Relaxed structures: ZnO

Films of ZnO were cut with (001), (010) or (100) faces. Each has the bulk's composition, and bare surfaces. The in-plane lattice was held at the bulk's, and all atoms relaxed.

ZnO (Pbca), relaxed in HSE06:
{"group": "Pbca", "cell": {"a": 5.494, "b": 6.452, "c": 5.646}, "sites": [["O", "8c", 0.186, 0.1326, 0.9095], ["Zn", "8c", 0.1823, 0.634, 0.5895]]}

ZnO (Pbca), relaxed in r2SCAN+D4:
{"group": "Pbca", "cell": {"a": 5.423, "b": 6.415, "c": 5.635}, "sites": [["O", "8c", 0.1878, 0.1318, 0.9098], ["Zn", "8c", 0.1837, 0.6341, 0.5899]]}

The (001) surface of ZnO (Pbca), 8.4 Å film, relaxed in HSE06:
24
Lattice="5.4935 0 0 0 6.4516 0 0 0 19.6419" pbc="T T F"
O 1.003 0.795 6.46
O 1.743 4.02 6.46
Zn 4.68 0.951 6.825
Zn 3.56 4.177 6.825
Zn 1.663 2.318 7.355
Zn 1.083 5.544 7.355
O 3.739 2.37 7.568
O 4.501 5.596 7.568
O 0.983 2.351 9.251
O 1.764 5.577 9.251
Zn 4.456 2.384 9.427
Zn 3.785 5.61 9.427
Zn 1.709 0.842 10.214
Zn 1.038 4.068 10.214
O 3.73 0.875 10.391
O 4.511 4.101 10.391
O 0.992 0.856 12.074
O 1.754 4.082 12.074
Zn 4.41 0.907 12.287
Zn 3.83 4.133 12.287
Zn 1.934 2.275 12.817
Zn 0.813 5.501 12.817
O 3.75 2.431 13.182
O 4.49 5.657 13.182

The (001) surface of ZnO (Pbca), 8.4 Å film, relaxed in PBEsol:
24
Lattice="5.468 0 0 0 6.4188 0 0 0 19.6419" pbc="T T F"
O 1.001 0.78 6.425
O 1.733 3.989 6.425
Zn 4.692 1.01 6.9
Zn 3.51 4.22 6.9
Zn 1.649 2.299 7.335
Zn 1.085 5.508 7.335
O 3.685 2.383 7.614
O 4.517 5.592 7.614
O 0.951 2.33 9.218
O 1.783 5.539 9.218
Zn 4.406 2.382 9.461
Zn 3.796 5.592 9.461
Zn 1.672 0.827 10.18
Zn 1.062 4.036 10.18
O 3.685 0.879 10.423
O 4.517 4.089 10.423
O 0.951 0.826 12.028
O 1.783 4.036 12.028
Zn 4.383 0.911 12.307
Zn 3.819 4.12 12.307
Zn 1.958 2.199 12.742
Zn 0.776 5.408 12.742
O 3.735 2.429 13.217
O 4.467 5.639 13.217

The (001) surface of ZnO (Pbca), 8.4 Å film, relaxed in r2SCAN:
24
Lattice="5.4569 0 0 0 6.4268 0 0 0 19.6419" pbc="T T F"
O 1.01 0.778 6.44
O 1.718 3.992 6.44
Zn 4.668 0.981 6.854
Zn 3.517 4.195 6.854
Zn 1.648 2.3 7.349
Zn 1.08 5.514 7.349
O 3.701 2.377 7.59
O 4.485 5.591 7.59
O 0.967 2.337 9.235
O 1.761 5.551 9.235
Zn 4.408 2.382 9.441
Zn 3.777 5.596 9.441
Zn 1.68 0.831 10.201
Zn 1.049 4.045 10.201
O 3.696 0.876 10.407
O 4.489 4.09 10.407
O 0.972 0.836 12.052
O 1.756 4.05 12.052
Zn 4.377 0.913 12.293
Zn 3.809 4.126 12.293
Zn 1.939 2.232 12.788
Zn 0.789 5.446 12.788
O 3.739 2.435 13.202
O 4.446 5.649 13.202

The (001) surface of ZnO (Pbca), 8.4 Å film, relaxed in r2SCAN+D4:
24
Lattice="5.428 0 0 0 6.4116 0 0 0 19.6419" pbc="T T F"
O 1.015 0.773 6.433
O 1.699 3.979 6.433
Zn 4.643 0.978 6.843
Zn 3.499 4.184 6.843
Zn 1.638 2.294 7.354
Zn 1.076 5.5 7.354
O 3.686 2.375 7.588
O 4.456 5.581 7.588
O 0.967 2.332 9.236
O 1.747 5.538 9.236
Zn 4.382 2.378 9.437
Zn 3.76 5.584 9.437
Zn 1.668 0.828 10.205
Zn 1.046 4.034 10.205
O 3.681 0.873 10.406
O 4.461 4.079 10.406
O 0.972 0.831 12.054
O 1.742 4.037 12.054
Zn 4.352 0.912 12.288
Zn 3.79 4.117 12.288
Zn 1.929 2.227 12.799
Zn 0.785 5.433 12.799
O 3.729 2.432 13.208
O 4.413 5.638 13.208

The (010) surface of ZnO (Pbca), 9.6 Å film, relaxed in HSE06:
24
Lattice="5.6435 0 0 0 5.4935 0 0 0 20.9288" pbc="T T F"
O 5.143 0.976 6.516
O 3.322 3.723 6.516
Zn 3.52 1.891 6.738
Zn 4.945 4.637 6.738
Zn 0.548 1.745 7.939
Zn 2.274 4.492 7.939
O 2.337 1.009 7.996
O 0.484 3.756 7.996
Zn 3.344 0.944 9.744
O 5.148 1.684 9.693
Zn 5.122 3.69 9.744
O 3.317 4.431 9.693
Zn 0.522 0.944 11.185
O 2.326 1.684 11.235
Zn 2.3 3.69 11.185
O 0.495 4.431 11.235
O 5.159 1.009 12.932
O 3.306 3.756 12.932
Zn 3.369 1.745 12.989
Zn 5.096 4.492 12.989
Zn 0.699 1.891 14.19
Zn 2.123 4.637 14.19
O 2.321 0.976 14.413
O 0.501 3.723 14.413

The (010) surface of ZnO (Pbca), 9.6 Å film, relaxed in PBEsol:
24
Lattice="5.6241 0 0 0 5.468 0 0 0 20.9288" pbc="T T F"
O 5.144 0.977 6.513
O 3.292 3.711 6.513
Zn 3.539 1.898 6.79
Zn 4.897 4.632 6.79
Zn 0.554 1.731 7.948
Zn 2.258 4.465 7.948
O 2.336 1 8.012
O 0.476 3.734 8.012
O 5.136 1.67 9.692
O 3.3 4.404 9.692
Zn 3.338 0.936 9.753
Zn 5.098 3.67 9.753
Zn 0.526 0.936 11.176
O 2.324 1.67 11.236
Zn 2.286 3.67 11.176
O 0.488 4.404 11.236
O 5.148 1 12.917
O 3.288 3.734 12.917
Zn 3.366 1.731 12.981
Zn 5.07 4.465 12.981
Zn 0.727 1.898 14.139
Zn 2.085 4.632 14.139
O 2.332 0.977 14.416
O 0.48 3.711 14.416

The (010) surface of ZnO (Pbca), 9.6 Å film, relaxed in r2SCAN:
24
Lattice="5.6378 0 0 0 5.4569 0 0 0 20.9288" pbc="T T F"
O 5.151 0.98 6.516
O 3.305 3.708 6.516
Zn 3.533 1.887 6.767
Zn 4.924 4.616 6.767
Zn 0.556 1.73 7.947
Zn 2.263 4.458 7.947
O 2.342 1.006 8.011
O 0.477 3.734 8.011
O 5.148 1.659 9.69
O 3.309 4.387 9.69
Zn 3.347 0.932 9.751
Zn 5.11 3.661 9.751
Zn 0.528 0.932 11.178
O 2.329 1.659 11.239
Zn 2.291 3.661 11.178
O 0.49 4.387 11.239
O 5.161 1.006 12.918
O 3.296 3.734 12.918
Zn 3.375 1.73 12.982
Zn 5.082 4.458 12.982
Zn 0.714 1.887 14.162
Zn 2.105 4.616 14.162
O 2.333 0.98 14.413
O 0.486 3.708 14.413

The (010) surface of ZnO (Pbca), 9.6 Å film, relaxed in r2SCAN+D4:
24
Lattice="5.6359 0 0 0 5.428 0 0 0 20.9288" pbc="T T F"
O 5.155 0.982 6.512
O 3.299 3.696 6.512
Zn 3.532 1.876 6.767
Zn 4.922 4.59 6.767
O 2.344 1.006 8.018
Zn 0.557 1.718 7.951
O 0.474 3.72 8.018
Zn 2.261 4.432 7.951
O 5.148 1.641 9.688
O 3.305 4.355 9.688
Zn 3.347 0.926 9.753
Zn 5.107 3.64 9.753
Zn 0.529 0.926 11.176
O 2.33 1.641 11.241
Zn 2.289 3.64 11.176
O 0.487 4.355 11.241
O 5.162 1.006 12.911
O 3.292 3.72 12.911
Zn 3.375 1.718 12.978
Zn 5.079 4.432 12.978
Zn 0.714 1.876 14.161
Zn 2.104 4.59 14.161
O 2.337 0.982 14.417
O 0.481 3.696 14.417

The (100) surface of ZnO (Pbca), 8.2 Å film, relaxed in HSE06:
24
Lattice="6.4516 0 0 0 5.6435 0 0 0 19.1949" pbc="T T F"
O 2.413 2.333 6.674
O 0.813 5.155 6.674
Zn 5.694 0.448 6.872
Zn 3.984 3.27 6.872
Zn 2.357 0.505 7.166
O 5.606 2.319 7.204
Zn 0.869 3.327 7.166
O 4.071 5.141 7.204
O 2.378 0.511 9.306
Zn 5.628 2.345 9.308
O 0.848 3.332 9.306
Zn 4.05 5.166 9.308
O 5.604 0.511 9.889
Zn 2.402 2.345 9.886
O 4.074 3.332 9.889
Zn 0.824 5.166 9.886
Zn 5.582 0.505 12.029
O 2.381 2.319 11.991
Zn 4.095 3.327 12.029
O 0.845 5.141 11.991
Zn 2.468 0.448 12.323
Zn 0.758 3.27 12.323
O 5.639 2.333 12.521
O 4.039 5.155 12.521

The (100) surface of ZnO (Pbca), 8.2 Å film, relaxed in PBEsol:
24
Lattice="6.4188 0 0 0 5.6241 0 0 0 19.1949" pbc="T T F"
O 2.394 2.319 6.649
O 0.816 5.131 6.649
Zn 5.677 0.439 6.92
Zn 3.951 3.251 6.92
Zn 2.34 0.505 7.17
O 5.581 2.31 7.223
Zn 0.87 3.318 7.17
O 4.047 5.122 7.223
O 2.359 0.518 9.29
Zn 5.603 2.341 9.312
O 0.85 3.33 9.29
Zn 4.025 5.153 9.312
O 5.568 0.518 9.905
Zn 2.393 2.341 9.883
O 4.06 3.33 9.905
Zn 0.816 5.153 9.883
Zn 5.549 0.505 12.025
O 2.372 2.31 11.972
Zn 4.079 3.318 12.025
O 0.837 5.122 11.972
Zn 2.468 0.439 12.275
Zn 0.742 3.251 12.275
O 5.603 2.319 12.546
O 4.025 5.131 12.546

The (100) surface of ZnO (Pbca), 8.2 Å film, relaxed in r2SCAN:
24
Lattice="6.4268 0 0 0 5.6378 0 0 0 19.1949" pbc="T T F"
O 2.401 2.326 6.686
O 0.813 5.145 6.686
Zn 5.678 0.447 6.914
Zn 3.962 3.266 6.914
Zn 2.347 0.504 7.18
O 5.586 2.317 7.223
Zn 0.866 3.323 7.18
O 4.054 5.136 7.223
O 2.367 0.515 9.307
Zn 5.608 2.344 9.316
O 0.846 3.334 9.307
Zn 4.032 5.163 9.316
O 5.581 0.515 9.888
Zn 2.395 2.344 9.879
O 4.06 3.334 9.888
Zn 0.818 5.163 9.879
Zn 5.561 0.504 12.015
O 2.373 2.317 11.972
Zn 4.079 3.323 12.015
O 0.84 5.136 11.972
Zn 2.465 0.447 12.281
Zn 0.748 3.266 12.281
O 5.614 2.326 12.508
O 4.026 5.145 12.508

The (100) surface of ZnO (Pbca), 8.2 Å film, relaxed in r2SCAN+D4:
24
Lattice="6.4116 0 0 0 5.6359 0 0 0 19.1949" pbc="T T F"
O 2.395 2.324 6.695
O 0.811 5.142 6.695
Zn 5.666 0.449 6.925
Zn 3.952 3.267 6.925
Zn 2.342 0.504 7.188
O 5.573 2.316 7.231
Zn 0.863 3.322 7.188
O 4.044 5.134 7.231
O 2.362 0.515 9.31
Zn 5.596 2.342 9.319
O 0.844 3.333 9.31
Zn 4.022 5.16 9.319
O 5.568 0.515 9.885
Zn 2.39 2.342 9.876
O 4.05 3.333 9.885
Zn 0.816 5.16 9.876
Zn 5.548 0.504 12.007
O 2.367 2.316 11.964
Zn 4.069 3.322 12.007
O 0.839 5.134 11.964
Zn 2.46 0.449 12.27
Zn 0.746 3.267 12.27
O 5.601 2.324 12.5
O 4.017 5.142 12.5
